Relaxed structures: Na3GaF6

In Na3GaF6, one Ga atom in 4 was replaced by Zn, Ge or Pb. All runs used one cell of 40 atoms, in which the atoms and the lattice relaxed.

Zn substituting for Ga in Na3GaF6 (R-3), 1 in 4, spin-polarized, relaxed in r2SCAN:
{"group": "R-3", "cell": {"a": 11.271, "c": 13.655}, "sites": [["F", "18f", 0.0174, 0.1463, 0.4165], ["F", "18f", 0.0202, 0.6448, 0.4181], ["F", "18f", 0.0211, 0.2072, 0.7528], ["F", "18f", 0.0417, 0.8522, 0.9157], ["Ga", "9d", 0, 0.5, 0.5], ["Na", "3a", 0, 0, 0], ["Na", "6c", 0, 0, 0.2771], ["Na", "9e", 0, 0.5, 0], ["Na", "18f", 0.0018, 0.5023, 0.726], ["Zn", "3b", 0, 0, 0.5]]}

Zn substituting for Ga in Na3GaF6 (R-3), 1 in 4, spin-polarized, relaxed in PBEsol:
{"group": "R-3", "cell": {"a": 11.347, "c": 13.766}, "sites": [["F", "18f", 0.0166, 0.1455, 0.4166], ["F", "18f", 0.0197, 0.6443, 0.4183], ["F", "18f", 0.0216, 0.2069, 0.7531], ["F", "18f", 0.0417, 0.8514, 0.9158], ["Ga", "9d", 0, 0.5, 0.5], ["Na", "3a", 0, 0, 0], ["Na", "6c", 0, 0, 0.2773], ["Na", "9e", 0, 0.5, 0], ["Na", "18f", 0.0017, 0.5023, 0.7259], ["Zn", "3b", 0, 0, 0.5]]}

Zn substituting for Ga in Na3GaF6 (R-3), 1 in 4, spin-polarized, relaxed in r2SCAN+rVV10:
{"group": "R-3", "cell": {"a": 11.22, "c": 13.547}, "sites": [["F", "18f", 0.0179, 0.1471, 0.4164], ["F", "18f", 0.0202, 0.2064, 0.7529], ["F", "18f", 0.0209, 0.6457, 0.418], ["F", "18f", 0.0416, 0.8523, 0.9164], ["Ga", "9d", 0, 0.5, 0.5], ["Na", "3a", 0, 0, 0], ["Na", "6c", 0, 0, 0.2761], ["Na", "9e", 0, 0.5, 0], ["Na", "18f", 0.0017, 0.5025, 0.7271], ["Zn", "3b", 0, 0, 0.5]]}

Ge substituting for Ga in Na3GaF6 (R-3), 1 in 4, spin-polarized, relaxed in r2SCAN:
{"group": "R3", "cell": {"a": 11.268, "c": 13.677}, "sites": [["F", "9b", 0.0175, 0.6358, 0.4156], ["F", "9b", 0.0194, 0.2048, 0.7504], ["F", "9b", 0.0252, 0.1417, 0.4092], ["F", "9b", 0.034, 0.3435, 0.9173], ["F", "9b", 0.0358, 0.8609, 0.9083], ["F", "9b", 0.1465, 0.6963, 0.9188], ["F", "9b", 0.1799, 0.4803, 0.7602], ["F", "9b", 0.1824, 0.1501, 0.5537], ["Ga", "9b", 0.0037, 0.4979, 0.5022], ["Ge", "3a", 0, 0, 0.4967], ["Na", "3a", 0, 0, 0.0122], ["Na", "3a", 0, 0, 0.2649], ["Na", "3a", 0, 0, 0.7916], ["Na", "9b", 0.0014, 0.5058, 0.2776], ["Na", "9b", 0.1664, 0.8307, 0.3325], ["Na", "9b", 0.1676, 0.8235, 0.0751]]}

Ge substituting for Ga in Na3GaF6 (R-3), 1 in 4, spin-polarized, relaxed in PBEsol:
{"group": "R3", "cell": {"a": 11.342, "c": 13.949}, "sites": [["F", "9b", 0.0119, 0.3718, 0.4183], ["F", "9b", 0.0214, 0.8638, 0.4276], ["F", "9b", 0.0267, 0.8126, 0.7512], ["F", "9b", 0.0365, 0.1876, 0.9111], ["F", "9b", 0.0424, 0.6946, 0.9172], ["F", "9b", 0.1478, 0.0214, 0.5903], ["F", "9b", 0.1488, 0.4591, 0.9165], ["F", "9b", 0.1778, 0.142, 0.0934], ["Ga", "9b", 0.1662, 0.3349, 0.8338], ["Ge", "3a", 0, 0, 0.5019], ["Na", "3a", 0, 0, 0.2179], ["Na", "3a", 0, 0, 0.7264], ["Na", "3a", 0, 0, 0.9915], ["Na", "9b", 0.0033, 0.502, 0.0015], ["Na", "9b", 0.0038, 0.5023, 0.2741], ["Na", "9b", 0.1652, 0.8316, 0.0552]]}

Ge substituting for Ga in Na3GaF6 (R-3), 1 in 4, spin-polarized, relaxed in r2SCAN+rVV10:
{"group": "R3", "cell": {"a": 11.219, "c": 13.563}, "sites": [["F", "9b", 0.0181, 0.6365, 0.4153], ["F", "9b", 0.0188, 0.2044, 0.75], ["F", "9b", 0.0251, 0.1419, 0.4095], ["F", "9b", 0.0337, 0.3445, 0.9173], ["F", "9b", 0.0359, 0.8613, 0.9089], ["F", "9b", 0.1464, 0.6956, 0.919], ["F", "9b", 0.1803, 0.4808, 0.7595], ["F", "9b", 0.1822, 0.6991, 0.2202], ["Ga", "9b", 0.0036, 0.4978, 0.5022], ["Ge", "3a", 0, 0, 0.4977], ["Na", "3a", 0, 0, 0.0121], ["Na", "3a", 0, 0, 0.2644], ["Na", "3a", 0, 0, 0.7909], ["Na", "9b", 0.001, 0.5054, 0.277], ["Na", "9b", 0.166, 0.8307, 0.3329], ["Na", "9b", 0.1674, 0.8237, 0.0761]]}

Pb substituting for Ga in Na3GaF6 (R-3), 1 in 4, spin-polarized, relaxed in r2SCAN:
{"group": "R-3", "cell": {"a": 11.381, "c": 14.16}, "sites": [["F", "18f", 0.0069, 0.8521, 0.4026], ["F", "18f", 0.0156, 0.3719, 0.4231], ["F", "18f", 0.0262, 0.8152, 0.7523], ["F", "18f", 0.0438, 0.1871, 0.9138], ["Ga", "9d", 0, 0.5, 0.5], ["Na", "3a", 0, 0, 0], ["Na", "6c", 0, 0, 0.2671], ["Na", "9e", 0, 0.5, 0], ["Na", "18f", 0.0128, 0.5041, 0.7163], ["Pb", "3b", 0, 0, 0.5]]}

Pb substituting for Ga in Na3GaF6 (R-3), 1 in 4, spin-polarized, relaxed in PBEsol:
{"group": "R-3", "cell": {"a": 11.464, "c": 14.25}, "sites": [["F", "18f", 0.0075, 0.8528, 0.4034], ["F", "18f", 0.0147, 0.3719, 0.4231], ["F", "18f", 0.0269, 0.8163, 0.7526], ["F", "18f", 0.0435, 0.188, 0.9139], ["Ga", "9d", 0, 0.5, 0.5], ["Na", "3a", 0, 0, 0], ["Na", "6c", 0, 0, 0.2666], ["Na", "9e", 0, 0.5, 0], ["Na", "18f", 0.012, 0.5039, 0.7166], ["Pb", "3b", 0, 0, 0.5]]}

Pb substituting for Ga in Na3GaF6 (R-3), 1 in 4, spin-polarized, relaxed in r2SCAN+rVV10:
{"group": "R-3", "cell": {"a": 11.324, "c": 14.049}, "sites": [["F", "18f", 0.0064, 0.8511, 0.4025], ["F", "18f", 0.017, 0.3716, 0.4235], ["F", "18f", 0.0254, 0.8145, 0.752], ["F", "18f", 0.0445, 0.1863, 0.9143], ["Ga", "9d", 0, 0.5, 0.5], ["Na", "3a", 0, 0, 0], ["Na", "6c", 0, 0, 0.2666], ["Na", "9e", 0, 0.5, 0], ["Na", "18f", 0.0137, 0.5041, 0.7178], ["Pb", "3b", 0, 0, 0.5]]}
